Relaxed structures: TiS3

The amount of Ni in TiS3 was varied, by putting it in place of one S atom (site 2 of 3) in cells of 32, 16 and 8 atoms. In each cell the atoms and the lattice relaxed.

Ni substituting for S (site 2 of 3) in TiS3 (P21/m), 4.17% Ni, relaxed in r2SCAN+rVV10:
32
Lattice="-4.9438 6.8187 -0.01 -4.9438 -6.8187 -0.01 3.8097 0 8.7806" pbc="T T T"
S -3.182 -2.569 1.543
S -8.126 0.864 1.533
S -3.187 0.861 1.537
S -3.187 4.253 1.537
S -5.212 -2.561 1.601
S -5.22 0.853 1.597
S -0.268 0.856 1.611
S -5.22 4.261 1.597
Ti -4.183 -0.845 3.047
Ti -4.183 5.959 3.047
Ti -4.172 -4.262 3.099
Ti -4.188 2.557 3.071
S -1.702 -4.262 3.95
S -6.666 -0.919 3.94
S -1.722 -0.785 3.95
S -1.699 2.557 4.012
S -4.177 -2.497 4.87
S 0.766 0.792 4.88
S -4.211 0.872 4.864
S -4.211 4.242 4.864
Ti -1.761 -2.505 5.692
Ti -6.705 0.8 5.682
Ti -1.717 0.862 5.795
Ti -1.717 4.252 5.795
Ni -3.893 -4.262 6.09
S -0.712 -0.919 7.249
S -5.655 -0.786 7.239
S -2.808 2.557 7.178
S -2.024 -4.262 7.277
S 2.204 -0.858 7.287
S -2.74 -0.847 7.277
S -0.717 2.557 7.449

Ni substituting for S (site 2 of 3) in TiS3 (P21/m), 4.17% Ni, relaxed in rVV10:
32
Lattice="-5.0035 6.8975 -0.0497 -5.0035 -6.8975 -0.0497 3.926 0 8.8515" pbc="T T T"
S -5.223 -2.594 1.55
S -3.164 -2.601 1.5
S -8.168 0.877 1.451
S -3.17 0.873 1.49
S -3.17 4.3 1.49
S -5.232 0.863 1.55
S -0.219 0.869 1.6
S -5.232 4.31 1.55
Ti -4.187 -0.854 3.011
Ti -4.195 2.587 3.041
Ti -4.187 6.028 3.011
Ti -4.18 -4.311 3.072
S -6.711 -0.931 3.903
S -1.685 -4.311 3.955
S -1.708 -0.794 3.952
S -1.685 2.587 4.017
S -4.201 -2.522 4.866
S 0.803 0.797 4.916
S -4.235 0.88 4.854
S -4.235 4.293 4.854
Ti -1.753 -2.527 5.718
Ti -6.756 0.803 5.669
Ti -1.733 0.875 5.821
Ti -1.733 4.298 5.821
Ni -3.85 -4.311 6.102
S -5.711 -0.809 7.242
S -2.855 2.587 7.213
S -1.971 -4.311 7.32
S -2.764 -0.86 7.318
S -0.707 -0.915 7.292
S 2.239 -0.864 7.367
S -0.723 2.587 7.466

Ni substituting for S (site 2 of 3) in TiS3 (P21/m), 8.33% Ni, relaxed in r2SCAN+rVV10:
16
Lattice="-4.8901 3.4281 -0.0099 4.8901 3.4281 0.0099 1.1002 -3.4281 -8.7674" pbc="T T T"
S 2.938 0.838 -7.211
S -1.952 0.877 -7.221
S 0.911 -2.559 -7.11
S 0.911 0.845 -7.11
Ti 1.956 2.571 -5.721
Ti 1.957 -0.857 -5.624
S -0.484 -0.857 -4.8
S -0.499 2.571 -4.756
S 1.925 0.933 -3.832
S 1.925 4.209 -3.832
Ti -0.565 0.799 -2.991
Ti -0.565 4.343 -2.991
Ni -2.614 2.571 -2.67
S 3.271 2.571 -1.519
S -0.78 2.571 -1.427
S 0.465 5.999 -1.323

Ni substituting for S (site 2 of 3) in TiS3 (P21/m), 8.33% Ni, relaxed in rVV10:
16
Lattice="-4.959 3.4699 -0.1031 4.959 3.4699 0.1031 0.9485 -3.4699 -8.7601" pbc="T T T"
S -2.013 0.884 -7.299
S 2.946 0.851 -7.196
S 0.888 -2.585 -7.127
S 0.888 0.85 -7.127
Ti 1.922 2.602 -5.71
Ti 1.922 -0.867 -5.607
S -0.57 -0.867 -4.819
S -0.589 2.602 -4.778
S 1.845 0.949 -3.791
S 1.845 4.256 -3.791
Ti -0.693 0.804 -2.989
Ti -0.693 4.401 -2.989
Ni -2.716 2.602 -2.707
S -0.883 2.602 -1.413
S 3.164 2.602 -1.432
S 0.323 6.072 -1.306

Ni substituting for S (site 2 of 3) in TiS3 (P21/m), 16.7% Ni, relaxed in r2SCAN+rVV10:
8
Lattice="0 -3.3852 0 -5.6949 0 1.2529 3.7089 0 -8.5921" pbc="T T T"
S 1.873 -2.539 -7
S -1.768 -2.539 -5.703
S 0.666 -0.846 -4.424
Ti -2.824 -0.846 -4.259
Ni -0.673 -0.846 -2.681
S -2.05 -2.539 -2.445
Ti -4.254 -2.539 -1.593
S -4.61 -0.846 0.001

Ni substituting for S (site 2 of 3) in TiS3 (P21/m), 16.7% Ni, relaxed in rVV10:
8
Lattice="0 -3.4201 0 -5.8041 0 1.2885 3.8413 0 -8.5577" pbc="T T T"
S 1.941 -2.565 -7.011
S -1.78 -2.565 -5.672
S 0.707 -0.855 -4.419
Ti -2.86 -0.855 -4.218
Ni -0.653 -0.855 -2.634
S -2.07 -2.565 -2.375
Ti -4.296 -2.565 -1.534
S -4.645 -0.855 0.074
